Computed properties of Mg4SnS3Se2 (Imm2)

This crystal was modelled from Pb4SnS3Se2 (Imm2; itself made from PbS by substitution) by replacing Pb by Mg.

How was it computed?
Our DFT code relaxed the cell in PBEsol, with our DFT code's soft PAW datasets, plane waves to 420 eV, Gaussian smearing of 0.1 eV. A copy was also relaxed with the hybrid HSE06 (our DFT code), the machine-learned potential PET-OMAD-S and r2SCAN (our DFT code).

Computing times, on virtual CPUs of a shared AMD EPYC server
Method | k-points | One run
PBEsol (our DFT code) | 9×9×9 | 3 min on 1 CPU
r2SCAN (our DFT code) | 9×9×9 | 2.4 min on 1 CPU
HSE06 (our DFT code) | 9×9×9 | 85 s on 16 CPUs
HISS (our DFT code) | 9×9×9 | 1.7 min on 16 CPUs
HSE06 (VASP) | 5×5×5 | not given
PET-OMAD-S | n/a | under 1 s on 1 CPU
One run is the wall time to compute the 10-atom cell from scratch, at fixed geometry with those k-points, plus any analysis of its bands, orbitals and charges, which differs between methods.

The formation energy's elemental references include the S8 molecule.

Where are the atoms?
The crystal is orthorhombic (Imm2). Its primitive cell in extended XYZ format, in Å:
10
Lattice="0 0 3.804 -5.4677 0 0 2.7338 -9.6028 -1.902" pbc="T T T"
S 0 -1.912 1.902
S -2.734 -4.087 0
S -2.734 -7.706 0
Se 0 -9.429 1.902
Se 0 -5.698 1.902
Sn -2.734 -2.033 1.902
Mg -2.734 -9.523 1.902
Mg 0 -3.765 0
Mg -2.734 -5.884 1.902
Mg 0 -7.579 0

Sn has 4 S at 2.74 to 2.80 and 2 Se at 2.91 Å.

What is known of its stability?
At 0 K, PBEsol finds no imaginary vibration at the zone centre.

What does the calculation predict?
Property | PBEsol | HSE06 | PET-OMAD-S | r2SCAN
Band gap (eV) | 0.65 | 1.25 | n/a | 1.09
Formation energy (eV/atom) | −1.153 | −1.216 | −1.161 | −1.291
Volume per atom (Å³) | 19.97 | 20.25 | 19.85 | 20.33
Bulk modulus (GPa) | 67 | n/a | 65 | 68
Harmonic-mean electron mass (m_e) | n/a | 0.332 | n/a | 0.351
Harmonic-mean hole mass (m_e) | n/a | 0.27 | n/a | 0.26
Shear modulus (GPa) | 40 | n/a | 40 | 41

In PBEsol the gap is indirect; the valence edge is mainly S p and Sn s; the conduction edge is mainly Mg s.